Relaxed structures: MgGeNb2O8

In MgGeNb2O8, one Nb atom in 8 (site 2 of 2) was replaced by Ti, Mo or Sn. All runs used one cell of 48 atoms, in which the atoms and the lattice relaxed.

MgGeNb2O8 (Cm), relaxed in r2SCAN:
{"group": "Cm", "cell": {"a": 12.473, "b": 3.813, "c": 6.592, "beta": 107.54}, "sites": [["Ge", "2a", 0.1992, 0, 0.8186], ["Mg", "2a", 0.3024, 0.5, 0.1863], ["Nb", "2a", 0.1064, 0, 0.2352], ["Nb", "2a", 0.3973, 0.5, 0.7744], ["O", "2a", 0.0582, 0, 0.8583], ["O", "2a", 0.1349, 0.5, 0.213], ["O", "2a", 0.1427, 0, 0.5289], ["O", "2a", 0.2348, 0.5, 0.8335], ["O", "2a", 0.2511, 0, 0.1182], ["O", "2a", 0.3551, 0, 0.8039], ["O", "2a", 0.3664, 0.5, 0.4969], ["O", "2a", 0.4516, 0.5, 0.1326]]}

MgGeNb2O8 (Cm), relaxed in r2SCAN+D3(BJ)-ATM:
{"group": "Cm", "cell": {"a": 12.449, "b": 3.807, "c": 6.581, "beta": 107.53}, "sites": [["Ge", "2a", 0.1992, 0, 0.8188], ["Mg", "2a", 0.3023, 0.5, 0.1862], ["Nb", "2a", 0.1063, 0, 0.2353], ["Nb", "2a", 0.3973, 0.5, 0.7743], ["O", "2a", 0.0583, 0, 0.8589], ["O", "2a", 0.1349, 0.5, 0.213], ["O", "2a", 0.1425, 0, 0.5292], ["O", "2a", 0.2346, 0.5, 0.8334], ["O", "2a", 0.2514, 0, 0.1186], ["O", "2a", 0.3551, 0, 0.8037], ["O", "2a", 0.3667, 0.5, 0.4965], ["O", "2a", 0.4513, 0.5, 0.1324]]}

MgGeNb2O8 (Cm), relaxed in r2SCANh:
{"group": "Cm", "cell": {"a": 12.431, "b": 3.802, "c": 6.571, "beta": 107.51}, "sites": [["Ge", "2a", 0.1992, 0, 0.8186], ["Mg", "2a", 0.3024, 0.5, 0.1864], ["Nb", "2a", 0.1064, 0, 0.2354], ["Nb", "2a", 0.3973, 0.5, 0.7745], ["O", "2a", 0.0583, 0, 0.8581], ["O", "2a", 0.1348, 0.5, 0.213], ["O", "2a", 0.143, 0, 0.5289], ["O", "2a", 0.2347, 0.5, 0.8334], ["O", "2a", 0.2509, 0, 0.118], ["O", "2a", 0.355, 0, 0.804], ["O", "2a", 0.3663, 0.5, 0.4973], ["O", "2a", 0.4517, 0.5, 0.1326]]}

Ti substituting for Nb (site 2 of 2) in MgGeNb2O8 (Cm), 1 in 8, spin-polarized, relaxed in r2SCAN:
48
Lattice="-1.9956 3.8063 6.2805 -1.9956 -3.8063 6.2805 12.4449 0 0.0406" pbc="T T T"
O 2.905 0 0.732
O 11.56 0 0.876
Mg 9.627 0 1.209
Nb 0.832 0 1.414
O 7.484 0 1.391
O 9.8 0 3.148
O 6.925 -1.903 3.338
O 0.724 0 3.302
O 6.925 1.903 3.338
Nb 3.412 -1.91 4.871
Nb 9.608 0 4.891
Nb 3.412 1.91 4.871
O 2.82 0 5.046
O 9.019 -1.889 5.089
Ge 0.838 0 5.121
O 9.019 1.889 5.089
O 1.246 -1.901 5.213
Ge 7.103 -1.916 5.168
O 7.452 0 5.248
O 1.246 1.901 5.213
Ge 7.103 1.916 5.168
O 5.245 -1.909 5.424
O -0.988 0 5.415
O 5.245 1.909 5.424
O 0.902 0 7.013
O 3.359 -1.902 7.115
O 7.108 -1.895 7.065
O 3.359 1.902 7.115
O 7.108 1.895 7.065
O 9.579 0 7.162
Mg 1.409 -1.906 7.468
Mg 1.409 1.906 7.468
Mg 7.639 0 7.571
O -0.717 -1.901 7.664
Nb -1.142 0 7.74
O 5.484 0 7.678
O -0.717 1.901 7.664
Nb 5.082 -1.903 7.771
Nb 5.082 1.903 7.771
O 1.609 -1.897 9.41
O 1.609 1.897 9.41
O 7.778 0 9.506
O -1.279 0 9.596
Ti 7.607 0 11.178
O 0.817 0 11.327
Ge -1.208 0 11.418
O 5.462 0 11.544
O -3.008 0 11.723

Ti substituting for Nb (site 2 of 2) in MgGeNb2O8 (Cm), 1 in 8, spin-polarized, relaxed in PBEsol (doubtful):
48
Lattice="-1.9987 3.8076 6.2702 -1.9987 -3.8076 6.2702 12.4775 0 0.0446" pbc="T T T"
O 2.906 0 0.738
O 11.595 0 0.869
Mg 9.657 0 1.212
Nb 0.84 0 1.404
O 7.5 0 1.386
O 9.834 0 3.156
O 6.941 -1.903 3.321
O 0.721 0 3.283
O 6.941 1.903 3.321
Nb 3.416 -1.911 4.88
Nb 9.631 0 4.902
Nb 3.416 1.911 4.88
O 2.829 0 5.04
O 9.047 -1.89 5.082
Ge 0.84 0 5.106
O 9.047 1.89 5.082
O 1.262 -1.902 5.207
Ge 7.119 -1.918 5.154
O 7.487 0 5.243
O 1.262 1.902 5.207
Ge 7.119 1.918 5.154
O 5.254 -1.91 5.428
O -0.994 0 5.416
O 5.254 1.91 5.428
O 0.9 0 7.008
O 3.371 -1.903 7.1
O 7.124 -1.895 7.062
O 9.609 0 7.146
O 3.371 1.903 7.1
O 7.124 1.895 7.062
Mg 1.417 -1.906 7.462
Mg 1.417 1.906 7.462
O -0.72 -1.901 7.646
Mg 7.663 0 7.565
O -0.72 1.901 7.646
Nb 5.101 -1.904 7.746
Nb -1.136 0 7.714
O 5.496 0 7.662
Nb 5.101 1.904 7.746
O 1.62 -1.897 9.406
O 1.62 1.897 9.406
O 7.803 0 9.506
O -1.282 0 9.567
Ti 7.628 0 11.183
O 0.823 0 11.314
Ge -1.209 0 11.394
O 5.494 0 11.531
O -3.018 0 11.711

Ti substituting for Nb (site 2 of 2) in MgGeNb2O8 (Cm), 1 in 8, spin-polarized, relaxed in r2SCAN+D3(BJ)-ATM (doubtful):
48
Lattice="-1.9921 3.7999 6.271 -1.9921 -3.7999 6.271 12.4205 0 0.0397" pbc="T T T"
O 2.902 0 0.732
O 11.535 0 0.872
Mg 9.608 0 1.206
Nb 0.829 0 1.411
O 7.471 0 1.391
O 9.787 0 3.14
O 6.907 -1.9 3.334
O 0.719 0 3.298
O 6.907 1.9 3.334
Nb 3.405 -1.907 4.861
Nb 9.589 0 4.881
Nb 3.405 1.907 4.861
O 2.815 0 5.036
O 9.001 -1.886 5.079
Ge 0.836 0 5.115
O 9.001 1.886 5.079
O 1.241 -1.898 5.203
Ge 7.089 -1.913 5.161
O 7.434 0 5.237
O 1.241 1.898 5.203
Ge 7.089 1.913 5.161
O 5.235 -1.906 5.418
O -0.986 0 5.41
O 5.235 1.906 5.418
O 0.903 0 7.004
O 3.349 -1.899 7.101
O 7.096 -1.892 7.056
O 9.557 0 7.149
O 3.349 1.899 7.101
O 7.096 1.892 7.056
Mg 1.405 -1.903 7.457
Mg 1.405 1.903 7.457
Mg 7.623 0 7.56
O -0.714 -1.898 7.656
Nb -1.141 0 7.728
O 5.473 0 7.667
O -0.714 1.898 7.656
Nb 5.07 -1.9 7.759
Nb 5.07 1.9 7.759
O 1.612 -1.894 9.392
O 1.612 1.894 9.392
O 7.767 0 9.488
O -1.281 0 9.583
Ti 7.591 0 11.158
O 0.814 0 11.308
Ge -1.207 0 11.402
O 5.447 0 11.524
O -3.004 0 11.707

Mo substituting for Nb (site 2 of 2) in MgGeNb2O8 (Cm), 1 in 8, spin-polarized, relaxed in r2SCAN:
48
Lattice="-1.9939 3.8248 6.2671 -1.9939 -3.8248 6.2671 12.4326 0 0.0399" pbc="T T T"
O 2.885 0 0.751
O 11.535 0 0.807
Mg 9.593 0 1.216
Nb 0.846 0 1.428
O 7.463 0 1.351
O 9.784 0 3.152
O 6.949 -1.902 3.341
O 0.714 0 3.289
O 6.949 1.902 3.341
Nb 3.393 -1.923 4.861
Nb 9.643 0 4.903
Nb 3.393 1.923 4.861
O 2.822 0 5.028
O 9.037 -1.89 5.103
Ge 0.863 0 5.113
O 9.037 1.89 5.103
O 1.261 -1.91 5.224
Ge 7.073 -1.877 5.16
O 1.261 1.91 5.224
Ge 7.073 1.877 5.16
O 7.471 0 5.269
O 5.239 -1.91 5.407
O -0.966 0 5.385
O 5.239 1.91 5.407
O 7.117 -1.915 7.049
O 0.902 0 7.012
O 7.117 1.915 7.049
O 3.356 -1.905 7.112
O 3.356 1.905 7.112
O 9.572 0 7.156
Mg 1.387 -1.91 7.437
Mg 1.387 1.91 7.437
Mg 7.612 0 7.469
O -0.745 -1.911 7.614
O 5.491 0 7.649
O -0.745 1.911 7.614
Nb -1.127 0 7.748
Nb 5.077 -1.913 7.76
Nb 5.077 1.913 7.76
O 1.586 -1.897 9.388
O 1.586 1.897 9.388
O 7.762 0 9.477
O -1.287 0 9.59
Mo 7.514 0 11.166
O 0.817 0 11.318
Ge -1.197 0 11.403
O 5.507 0 11.494
O -3.004 0 11.694

Mo substituting for Nb (site 2 of 2) in MgGeNb2O8 (Cm), 1 in 8, spin-polarized, relaxed in PBEsol:
48
Lattice="-1.9955 3.8246 6.2599 -1.9955 -3.8246 6.2599 12.4648 0 0.047" pbc="T T T"
O 2.885 0 0.756
O 11.569 0 0.806
Mg 9.619 0 1.228
Nb 0.854 0 1.415
O 7.48 0 1.35
O 9.818 0 3.165
O 6.962 -1.901 3.326
O 0.713 0 3.275
O 6.962 1.901 3.326
Nb 3.401 -1.922 4.873
Nb 9.667 0 4.918
Nb 3.401 1.922 4.873
O 2.834 0 5.027
Ge 7.093 -1.878 5.15
O 9.065 -1.895 5.1
Ge 0.866 0 5.103
Ge 7.093 1.878 5.15
O 9.065 1.895 5.1
O 1.275 -1.911 5.22
O 1.275 1.911 5.22
O 7.509 0 5.267
O 5.249 -1.909 5.415
O -0.971 0 5.393
O 5.249 1.909 5.415
O 7.135 -1.915 7.05
O 0.903 0 7.011
O 7.135 1.915 7.05
O 3.37 -1.905 7.1
O 9.603 0 7.147
O 3.37 1.905 7.1
Mg 1.397 -1.91 7.437
Mg 1.397 1.91 7.437
Mg 7.638 0 7.474
O -0.747 -1.911 7.607
O 5.506 0 7.641
O -0.747 1.911 7.607
Nb 5.099 -1.913 7.739
Nb -1.122 0 7.725
Nb 5.099 1.913 7.739
O 1.603 -1.899 9.39
O 1.603 1.899 9.39
O 7.79 0 9.484
O -1.29 0 9.566
Mo 7.538 0 11.178
O 0.826 0 11.308
Ge -1.195 0 11.383
O 5.541 0 11.479
O -3.014 0 11.691

Mo substituting for Nb (site 2 of 2) in MgGeNb2O8 (Cm), 1 in 8, spin-polarized, relaxed in r2SCAN+D3(BJ)-ATM:
48
Lattice="-1.9903 3.8189 6.2568 -1.9903 -3.8189 6.2568 12.4078 0 0.0391" pbc="T T T"
O 2.882 0 0.751
O 11.51 0 0.804
Mg 9.573 0 1.213
O 7.449 0 1.348
Nb 0.842 0 1.426
O 9.77 0 3.144
O 6.932 -1.899 3.337
O 0.708 0 3.286
O 6.932 1.899 3.337
Nb 3.386 -1.92 4.851
Nb 9.624 0 4.893
Nb 3.386 1.92 4.851
O 2.817 0 5.018
O 9.02 -1.888 5.093
Ge 0.861 0 5.106
O 9.02 1.888 5.093
O 1.255 -1.907 5.214
Ge 7.059 -1.875 5.152
O 1.255 1.907 5.214
Ge 7.059 1.875 5.152
O 7.454 0 5.259
O 5.228 -1.908 5.401
O -0.965 0 5.381
O 5.228 1.908 5.401
O 7.105 -1.912 7.04
O 0.903 0 7.003
O 7.105 1.912 7.04
O 3.346 -1.902 7.099
O 9.55 0 7.142
O 3.346 1.902 7.099
Mg 1.383 -1.908 7.424
Mg 1.383 1.908 7.424
Mg 7.596 0 7.456
O -0.743 -1.908 7.602
O 5.48 0 7.636
O -0.743 1.908 7.602
Nb 5.066 -1.91 7.747
Nb -1.125 0 7.735
Nb 5.066 1.91 7.747
O 1.588 -1.894 9.369
O 1.588 1.894 9.369
O 7.751 0 9.457
O -1.29 0 9.575
Mo 7.499 0 11.145
O 0.814 0 11.297
Ge -1.195 0 11.385
O 5.493 0 11.474
O -3 0 11.677

Mo substituting for Nb (site 2 of 2) in MgGeNb2O8 (Cm), 1 in 8, spin-polarized, relaxed in r2SCANh:
48
Lattice="-1.9863 3.8135 6.2469 -1.9863 -3.8135 6.2469 12.3906 0 0.0416" pbc="T T T"
O 2.873 0 0.747
O 11.497 0 0.807
Mg 9.561 0 1.214
O 7.438 0 1.348
Nb 0.843 0 1.423
O 9.751 0 3.146
O 6.931 -1.897 3.332
O 0.715 0 3.279
O 6.931 1.897 3.332
Nb 3.381 -1.917 4.846
Nb 3.381 1.917 4.846
Nb 9.61 0 4.889
O 2.813 0 5.014
Ge 7.051 -1.872 5.145
O 9.007 -1.884 5.091
Ge 0.861 0 5.096
Ge 7.051 1.872 5.145
O 9.007 1.884 5.091
O 1.255 -1.904 5.206
O 1.255 1.904 5.206
O 7.444 0 5.253
O 5.223 -1.906 5.389
O -0.962 0 5.366
O 5.223 1.906 5.389
O 7.091 -1.909 7.026
O 0.897 0 6.988
O 7.091 1.909 7.026
O 3.347 -1.9 7.09
O 9.542 0 7.134
O 3.347 1.9 7.09
Mg 1.382 -1.905 7.413
Mg 7.587 0 7.445
Mg 1.382 1.905 7.413
O -0.742 -1.905 7.589
O 5.473 0 7.624
O -0.742 1.905 7.589
Nb 5.062 -1.908 7.737
Nb -1.121 0 7.724
Nb 5.062 1.908 7.737
O 1.581 -1.892 9.36
O 7.738 0 9.45
O 1.581 1.892 9.36
O -1.277 0 9.559
Mo 7.49 0 11.129
O 0.814 0 11.283
Ge -1.191 0 11.366
O 5.489 0 11.459
O -2.991 0 11.653

Mo substituting for Nb (site 2 of 2) in MgGeNb2O8 (Cm), 1 in 8, spin-polarized, relaxed in HSE06:
48
Lattice="-1.9852 3.8133 6.248 -1.9852 -3.8133 6.248 12.4143 0 0.0513" pbc="T T T"
O 2.87 0 0.748
O 11.525 0 0.817
Mg 9.582 0 1.229
Nb 0.844 0 1.42
O 7.448 0 1.361
O 9.778 0 3.167
O 6.945 -1.897 3.33
O 0.717 0 3.271
O 6.945 1.897 3.33
Nb 3.393 -1.917 4.854
Nb 9.633 0 4.902
Nb 3.393 1.917 4.854
O 2.823 0 5.016
Ge 7.067 -1.873 5.146
O 9.029 -1.883 5.099
Ge 0.865 0 5.093
Ge 7.067 1.873 5.146
O 9.029 1.883 5.099
O 1.271 -1.905 5.207
O 1.271 1.905 5.207
O 7.471 0 5.258
O 5.233 -1.905 5.395
O -0.965 0 5.367
O 5.233 1.905 5.395
O 7.1 -1.909 7.032
O 0.893 0 6.989
O 7.1 1.909 7.032
O 3.365 -1.898 7.097
O 9.571 0 7.146
O 3.365 1.898 7.097
Mg 1.393 -1.905 7.423
Mg 1.393 1.905 7.423
Mg 7.608 0 7.458
O -0.743 -1.905 7.596
O 5.486 0 7.637
O -0.743 1.905 7.596
Nb 5.076 -1.908 7.741
Nb -1.119 0 7.722
Nb 5.076 1.908 7.741
O 1.596 -1.892 9.376
O 1.596 1.892 9.376
O 7.766 0 9.473
O -1.273 0 9.553
Mo 7.513 0 11.145
O 0.829 0 11.286
Ge -1.186 0 11.365
O 5.518 0 11.464
O -2.991 0 11.658

Sn substituting for Nb (site 2 of 2) in MgGeNb2O8 (Cm), 1 in 8, spin-polarized, relaxed in r2SCAN:
48
Lattice="-1.9999 3.8311 6.2933 -1.9999 -3.8311 6.2933 12.4587 0 0.0365" pbc="T T T"
O 2.912 0 0.78
O 11.585 0 0.855
Mg 9.598 0 1.211
O 7.473 0 1.367
Nb 0.903 0 1.475
O 9.828 0 3.145
O 6.936 -1.907 3.338
O 0.736 0 3.325
O 6.936 1.907 3.338
Nb 3.397 -1.918 4.882
Nb 9.645 0 4.889
Nb 3.397 1.918 4.882
O 9.018 -1.863 5.086
O 2.819 0 5.055
O 9.018 1.863 5.086
Ge 7.075 -1.902 5.158
Ge 0.852 0 5.154
Ge 7.075 1.902 5.158
O 1.266 -1.915 5.261
O 7.464 0 5.266
O 1.266 1.915 5.261
O 5.236 -1.903 5.418
O -0.981 0 5.409
O 5.236 1.903 5.418
O 7.113 -1.925 7.049
O 0.898 0 7.043
O 7.113 1.925 7.049
O 3.37 -1.895 7.139
O 3.37 1.895 7.139
O 9.596 0 7.183
Mg 7.619 0 7.407
Mg 1.404 -1.906 7.476
Mg 1.404 1.906 7.476
O -0.737 -1.914 7.662
O 5.526 0 7.71
O -0.737 1.914 7.662
Nb 5.093 -1.918 7.79
Nb -1.135 0 7.784
Nb 5.093 1.918 7.79
O 1.573 -1.9 9.432
O 7.757 0 9.368
O 1.573 1.9 9.432
O -1.286 0 9.629
O 0.815 0 11.372
Sn 7.567 0 11.367
Ge -1.165 0 11.453
O 5.452 0 11.551
O -2.95 0 11.773

Sn substituting for Nb (site 2 of 2) in MgGeNb2O8 (Cm), 1 in 8, spin-polarized, relaxed in PBEsol:
48
Lattice="-2.009 3.8361 6.283 -2.009 -3.8361 6.283 12.4934 0 0.0294" pbc="T T T"
O 2.918 0 0.78
O 11.626 0 0.823
Mg 9.64 0 1.205
O 7.485 0 1.359
Nb 0.907 0 1.45
O 9.862 0 3.143
O 6.936 -1.902 3.318
O 0.725 0 3.302
O 6.936 1.902 3.318
Nb 3.399 -1.918 4.886
Nb 9.66 0 4.889
Nb 3.399 1.918 4.886
O 2.825 0 5.042
Ge 7.088 -1.904 5.144
O 9.029 -1.856 5.08
Ge 0.848 0 5.132
Ge 7.088 1.904 5.144
O 9.029 1.856 5.08
O 1.28 -1.918 5.25
O 1.28 1.918 5.25
O 7.487 0 5.255
O 5.238 -1.896 5.425
O -0.994 0 5.412
O 5.238 1.896 5.425
O 7.12 -1.93 7.042
O 0.895 0 7.032
O 7.12 1.93 7.042
O 3.379 -1.89 7.122
O 3.379 1.89 7.122
O 9.627 0 7.157
Mg 7.645 0 7.406
Mg 1.404 -1.909 7.466
Mg 1.404 1.909 7.466
O -0.743 -1.916 7.647
O -0.743 1.916 7.647
O 5.536 0 7.709
Nb 5.109 -1.926 7.764
Nb -1.13 0 7.754
Nb 5.109 1.926 7.764
O 7.758 0 9.335
O 1.582 -1.901 9.424
O 1.582 1.901 9.424
O -1.28 0 9.598
Sn 7.584 0 11.298
Ge -1.17 0 11.423
O 0.821 0 11.36
O 5.453 0 11.525
O -2.96 0 11.764

Sn substituting for Nb (site 2 of 2) in MgGeNb2O8 (Cm), 1 in 8, spin-polarized, relaxed in r2SCAN+D3(BJ)-ATM:
48
Lattice="-1.9964 3.8251 6.2827 -1.9964 -3.8251 6.2827 12.4353 0 0.0359" pbc="T T T"
O 2.909 0 0.781
O 11.56 0 0.853
Mg 9.58 0 1.208
O 7.459 0 1.364
Nb 0.9 0 1.473
O 9.816 0 3.137
O 6.918 -1.904 3.333
O 0.73 0 3.321
O 6.918 1.904 3.333
Nb 3.391 -1.915 4.873
Nb 9.627 0 4.879
Nb 3.391 1.915 4.873
O 2.814 0 5.044
Ge 7.061 -1.899 5.15
O 9.001 -1.861 5.075
Ge 0.85 0 5.147
Ge 7.061 1.899 5.15
O 9.001 1.861 5.075
O 1.262 -1.912 5.251
O 7.448 0 5.254
O 1.262 1.912 5.251
O 5.226 -1.898 5.413
O -0.979 0 5.404
O 5.226 1.898 5.413
O 7.103 -1.922 7.039
O 0.899 0 7.034
O 7.103 1.922 7.039
O 3.36 -1.89 7.124
O 3.36 1.89 7.124
O 9.575 0 7.169
Mg 7.603 0 7.394
Mg 1.4 -1.903 7.463
Mg 1.4 1.903 7.463
O -0.735 -1.911 7.649
O -0.735 1.911 7.649
O 5.518 0 7.698
Nb 5.082 -1.915 7.776
Nb -1.134 0 7.771
Nb 5.082 1.915 7.776
O 7.748 0 9.349
O 1.576 -1.897 9.413
O 1.576 1.897 9.413
O -1.288 0 9.614
Sn 7.553 0 11.346
Ge -1.164 0 11.435
O 0.813 0 11.352
O 5.438 0 11.53
O -2.945 0 11.755

Sn substituting for Nb (site 2 of 2) in MgGeNb2O8 (Cm), 1 in 8, spin-polarized, relaxed in r2SCANh:
48
Lattice="-1.989 3.8185 6.2729 -1.989 -3.8185 6.2729 12.4188 0 0.0452" pbc="T T T"
O 2.901 0 0.78
O 11.548 0 0.87
Mg 9.566 0 1.217
O 7.448 0 1.368
Nb 0.903 0 1.476
O 9.797 0 3.147
O 6.924 -1.906 3.33
O 0.742 0 3.318
O 6.924 1.906 3.33
Nb 3.389 -1.911 4.87
Nb 9.618 0 4.883
Nb 3.389 1.911 4.87
O 2.813 0 5.044
Ge 7.057 -1.898 5.145
O 8.993 -1.859 5.078
Ge 0.854 0 5.141
Ge 7.057 1.898 5.145
O 8.993 1.859 5.078
O 1.265 -1.909 5.246
O 7.443 0 5.249
O 1.265 1.909 5.246
O 5.224 -1.898 5.403
O -0.973 0 5.391
O 5.224 1.898 5.403
O 7.092 -1.919 7.03
O 0.896 0 7.023
O 7.092 1.919 7.03
O 3.364 -1.889 7.118
O 3.364 1.889 7.118
O 9.569 0 7.167
Mg 7.594 0 7.388
Mg 1.403 -1.9 7.455
Mg 1.403 1.9 7.455
O -0.732 -1.907 7.637
O -0.732 1.907 7.637
O 5.514 0 7.682
Nb 5.081 -1.91 7.767
Nb -1.128 0 7.76
Nb 5.081 1.91 7.767
O 1.574 -1.895 9.407
O 7.754 0 9.351
O 1.574 1.895 9.407
O -1.274 0 9.6
O 0.818 0 11.338
Ge -1.154 0 11.419
Sn 7.553 0 11.351
O 5.443 0 11.519
O -2.932 0 11.735

Sn substituting for Nb (site 2 of 2) in MgGeNb2O8 (Cm), 1 in 8, spin-polarized, relaxed in HSE06:
48
Lattice="-1.9868 3.8188 6.2756 -1.9868 -3.8188 6.2756 12.4445 0 0.0578" pbc="T T T"
O 2.899 0 0.783
O 11.579 0 0.888
Mg 9.586 0 1.234
O 7.46 0 1.383
Nb 0.906 0 1.476
O 9.824 0 3.17
O 6.942 -1.908 3.33
O 0.75 0 3.314
O 6.942 1.908 3.33
Nb 3.403 -1.911 4.881
Nb 9.645 0 4.9
Nb 3.403 1.911 4.881
Ge 7.075 -1.899 5.149
O 9.018 -1.858 5.089
Ge 0.86 0 5.142
O 2.827 0 5.052
Ge 7.075 1.899 5.149
O 9.018 1.858 5.089
O 1.282 -1.909 5.25
O 1.282 1.909 5.25
O 7.473 0 5.259
O 5.237 -1.9 5.409
O -0.973 0 5.391
O 5.237 1.9 5.409
O 7.103 -1.919 7.039
O 0.894 0 7.027
O 7.103 1.919 7.039
O 3.383 -1.893 7.127
O 3.383 1.893 7.127
O 9.602 0 7.183
Mg 7.618 0 7.398
Mg 1.415 -1.9 7.468
Mg 1.415 1.9 7.468
O -0.732 -1.907 7.648
O -0.732 1.907 7.648
O 5.52 0 7.687
Nb 5.097 -1.91 7.774
Nb -1.126 0 7.763
Nb 5.097 1.91 7.774
O 1.591 -1.897 9.428
O 7.785 0 9.368
O 1.591 1.897 9.428
O -1.273 0 9.598
O 0.832 0 11.343
Ge -1.143 0 11.422
Sn 7.584 0 11.372
O 5.474 0 11.533
O -2.926 0 11.747
